Tetragonal PtCuIn4 from first principles

PtCuIn4 was modelled from PdCuIn4 (I422) by replacing Pd by Pt.

Method
We optimised the atoms and lattice with plane-wave r2SCAN in our DFT code, keeping the symmetry. For comparison we relaxed it with PBEsol (our DFT code).

Computing times, on virtual CPUs of a shared AMD EPYC server
Method | k-points | One run
r2SCAN (our DFT code) | 8×8×8 | 76 s on 1 CPU
PBEsol (our DFT code) | 8×8×8 | 48 s on 1 CPU
r2SCAN+rVV10 (VASP) | 8×8×8 | not given
HSE06 (our DFT code) | 7×7×7 | 97 s on 6 CPUs
One run is the wall time to compute the 6-atom cell from scratch, at fixed geometry with those k-points, plus any analysis of its bands, orbitals and charges, which differs between methods.

The plasma energy is the unscreened one, from the bands' slopes on the Fermi surface, which was sampled on a fine grid of its own, and not on the k-mesh. It is not the plasmon's energy, which is shifted by transitions between bands. Among metals that have been measured, Drude fits to optical data mostly come within 10% of such values for simple and noble metals. They are up to about 40% lower for transition metals and their compounds, and lower still for strongly correlated ones. The mean over directions is a root mean square. Spin-orbit coupling can matter with Pt: in tests on metals with 5d elements, it lowered the plasma energy by 5% typically and 17% at most. The resistivity is only the part that phonons cause in a perfect, ordered crystal, by the Boltzmann equation with harmonic phonons and no thermal expansion. In tests, half of 74 compounds measured 1.1 to 2 times r2SCAN's value, or 1.2 to 2.1 times PBEsol's, in part from their defects. A quarter measured more, carbides often several times as much, and a few about a third less than was computed. Spin-orbit coupling is left out, and can matter with Pt: in tests with Ta, W, Re, Ir and Pt, leaving it out put the resistivity 4 to 36% low. The mean over directions is the inverse of the mean conductivity, and is near a polycrystal's value.

Structure
The crystal is tetragonal (I422). Its primitive cell in JSON:
{"lattice_angstrom": [[-3.3339, 3.3339, 2.6812], [3.3339, -3.3339, 2.6812], [3.3339, 3.3339, -2.6812]], "species": ["Cu", "Pt", "In", "In", "In", "In"], "fractional": [[0.5, 0.5, 0.0], [0.0, 0.0, 0.0], [0.9087, 0.4087, 0.8174], [0.4087, 0.5913, 0.5], [0.5913, 0.0913, 0.1826], [0.0913, 0.9087, 0.5]]}

Properties
Property | Method and value
Formation energy (eV/atom) | r2SCAN gives −0.267, PBEsol gives −0.234
Volume per atom (Å³) | r2SCAN gives 19.87, PBEsol gives 19.48
Resistivity from phonons at 300 K (mean over directions), in μΩ cm | r2SCAN gives 14.0, PBEsol gives 12.1
Drude plasma energy (mean over directions), in eV | r2SCAN gives 6.96, PBEsol gives 6.87

It has no band gap in r2SCAN. It has none in HSE06 either.

Stability
At 0 K, r2SCAN finds no imaginary vibration in a supercell of 48 atoms.